Relaxed structures: K3InBr4

In K3InBr4, a fraction x of the K atoms was replaced by Cs. Every composition used one cell of 8 atoms with 3 of these sites, and the atoms and the lattice relaxed.

K3InBr4 (I4/mmm), relaxed in HSE06 (VASP):
{"group": "I4/mmm", "cell": {"a": 6.668, "c": 13.373}, "sites": [["Br", "4c", 0, 0.5, 0], ["Br", "4e", 0, 0, 0.2487], ["In", "2b", 0, 0, 0.5], ["K", "2a", 0, 0, 0], ["K", "4d", 0, 0.5, 0.25]]}

K3InBr4 (I4/mmm), relaxed in PBEsol (VASP):
{"group": "I4/mmm", "cell": {"a": 6.53, "c": 13.099}, "sites": [["Br", "4c", 0, 0.5, 0], ["Br", "4e", 0, 0, 0.2505], ["In", "2b", 0, 0, 0.5], ["K", "2a", 0, 0, 0], ["K", "4d", 0, 0.5, 0.25]]}

K3InBr4 (I4/mmm), relaxed in r2SCAN+rVV10 (VASP):
{"group": "I4/mmm", "cell": {"a": 6.543, "c": 13.119}, "sites": [["Br", "4c", 0, 0.5, 0], ["Br", "4e", 0, 0, 0.2481], ["In", "2b", 0, 0, 0.5], ["K", "2a", 0, 0, 0], ["K", "4d", 0, 0.5, 0.25]]}

K3InBr4 (I4/mmm), relaxed in r2SCAN-L (VASP):
{"group": "I4/mmm", "cell": {"a": 6.575, "c": 13.175}, "sites": [["Br", "4c", 0, 0.5, 0], ["Br", "4e", 0, 0, 0.2473], ["In", "2b", 0, 0, 0.5], ["K", "2a", 0, 0, 0], ["K", "4d", 0, 0.5, 0.25]]}

K3InBr4 (I4/mmm), relaxed in HSEsol (VASP):
{"group": "I4/mmm", "cell": {"a": 6.543, "c": 13.132}, "sites": [["Br", "4c", 0, 0.5, 0], ["Br", "4e", 0, 0, 0.2495], ["In", "2b", 0, 0, 0.5], ["K", "2a", 0, 0, 0], ["K", "4d", 0, 0.5, 0.25]]}

K3InBr4 (I4/mmm), relaxed in LDA (SIESTA):
{"group": "I4/mmm", "cell": {"a": 6.342, "c": 12.72}, "sites": [["Br", "4c", 0, 0.5, 0], ["Br", "4e", 0, 0, 0.2484], ["In", "2b", 0, 0, 0.5], ["K", "2a", 0, 0, 0], ["K", "4d", 0, 0.5, 0.25]]}

CsK2InBr4 (I4/mmm), relaxed in PBEsol (VASP):
{"group": "I4/mmm", "cell": {"a": 6.752, "c": 13.419}, "sites": [["Br", "4c", 0, 0.5, 0], ["Br", "4e", 0, 0, 0.2623], ["Cs", "2a", 0, 0, 0], ["In", "2b", 0, 0, 0.5], ["K", "4d", 0, 0.5, 0.25]]}

CsK2InBr4 (I4/mmm), relaxed in r2SCAN (VASP):
{"group": "I4/mmm", "cell": {"a": 6.851, "c": 13.594}, "sites": [["Br", "4c", 0, 0.5, 0], ["Br", "4e", 0, 0, 0.2619], ["Cs", "2a", 0, 0, 0], ["In", "2b", 0, 0, 0.5], ["K", "4d", 0, 0.5, 0.25]]}

CsK2InBr4 (I4/mmm), relaxed in r2SCAN+rVV10 (VASP):
{"group": "I4/mmm", "cell": {"a": 6.78, "c": 13.464}, "sites": [["Br", "4c", 0, 0.5, 0], ["Br", "4e", 0, 0, 0.2615], ["Cs", "2a", 0, 0, 0], ["In", "2b", 0, 0, 0.5], ["K", "4d", 0, 0.5, 0.25]]}

CsK2InBr4 (I4/mmm), relaxed in r2SCAN-L (VASP):
{"group": "I4/mmm", "cell": {"a": 6.812, "c": 13.532}, "sites": [["Br", "4c", 0, 0.5, 0], ["Br", "4e", 0, 0, 0.2608], ["Cs", "2a", 0, 0, 0], ["In", "2b", 0, 0, 0.5], ["K", "4d", 0, 0.5, 0.25]]}

CsK2InBr4 (I4/mmm), relaxed in HSEsol (VASP):
{"group": "I4/mmm", "cell": {"a": 6.768, "c": 13.459}, "sites": [["Br", "4c", 0, 0.5, 0], ["Br", "4e", 0, 0, 0.2617], ["Cs", "2a", 0, 0, 0], ["In", "2b", 0, 0, 0.5], ["K", "4d", 0, 0.5, 0.25]]}

CsK2InBr4 (I4/mmm), relaxed in LDA (SIESTA):
{"group": "I4/mmm", "cell": {"a": 6.551, "c": 13.042}, "sites": [["Br", "4c", 0, 0.5, 0], ["Br", "4e", 0, 0, 0.2607], ["Cs", "2a", 0, 0, 0], ["In", "2b", 0, 0, 0.5], ["K", "4d", 0, 0.5, 0.25]]}

Cs2KInBr4 (I4/mmm), unstable to distortion according to a learned potential, relaxed in PBEsol (VASP):
{"group": "I4/mmm", "cell": {"a": 6.906, "c": 13.837}, "sites": [["Br", "4c", 0, 0.5, 0], ["Br", "4e", 0, 0, 0.2578], ["Cs", "4d", 0, 0.5, 0.25], ["In", "2b", 0, 0, 0.5], ["K", "2a", 0, 0, 0]]}

Cs2KInBr4 (I4/mmm), unstable to distortion according to a learned potential, relaxed in r2SCAN (VASP):
{"group": "I4/mmm", "cell": {"a": 7.02, "c": 14.035}, "sites": [["Br", "4c", 0, 0.5, 0], ["Br", "4e", 0, 0, 0.2518], ["Cs", "4d", 0, 0.5, 0.25], ["In", "2b", 0, 0, 0.5], ["K", "2a", 0, 0, 0]]}

Cs2KInBr4 (I4/mmm), unstable to distortion according to a learned potential, relaxed in r2SCAN-L (VASP):
{"group": "I4/mmm", "cell": {"a": 6.974, "c": 13.944}, "sites": [["Br", "4c", 0, 0.5, 0], ["Br", "4e", 0, 0, 0.2491], ["Cs", "4d", 0, 0.5, 0.25], ["In", "2b", 0, 0, 0.5], ["K", "2a", 0, 0, 0]]}

Cs3InBr4 (I4/mmm), unstable to distortion according to a learned potential, relaxed in PBEsol (VASP):
{"group": "I4/mmm", "cell": {"a": 7.039, "c": 14.047}, "sites": [["Br", "4c", 0, 0.5, 0], ["Br", "4e", 0, 0, 0.2686], ["Cs", "2a", 0, 0, 0], ["Cs", "4d", 0, 0.5, 0.25], ["In", "2b", 0, 0, 0.5]]}

Cs3InBr4 (I4/mmm), unstable to distortion according to a learned potential, relaxed in r2SCAN (VASP):
{"group": "I4/mmm", "cell": {"a": 7.169, "c": 14.273}, "sites": [["Br", "4c", 0, 0.5, 0], ["Br", "4e", 0, 0, 0.2677], ["Cs", "2a", 0, 0, 0], ["Cs", "4d", 0, 0.5, 0.25], ["In", "2b", 0, 0, 0.5]]}

Cs3InBr4 (I4/mmm), unstable to distortion according to a learned potential, relaxed in r2SCAN-L (VASP):
{"group": "I4/mmm", "cell": {"a": 7.127, "c": 14.187}, "sites": [["Br", "4c", 0, 0.5, 0], ["Br", "4e", 0, 0, 0.2657], ["Cs", "2a", 0, 0, 0], ["Cs", "4d", 0, 0.5, 0.25], ["In", "2b", 0, 0, 0.5]]}

Cs3InBr4 (I4/mmm), unstable to distortion according to a learned potential, relaxed in LDA (SIESTA):
{"group": "I4/mmm", "cell": {"a": 6.818, "c": 13.606}, "sites": [["Br", "4c", 0, 0.5, 0], ["Br", "4e", 0, 0, 0.2652], ["Cs", "2a", 0, 0, 0], ["Cs", "4d", 0, 0.5, 0.25], ["In", "2b", 0, 0, 0.5]]}
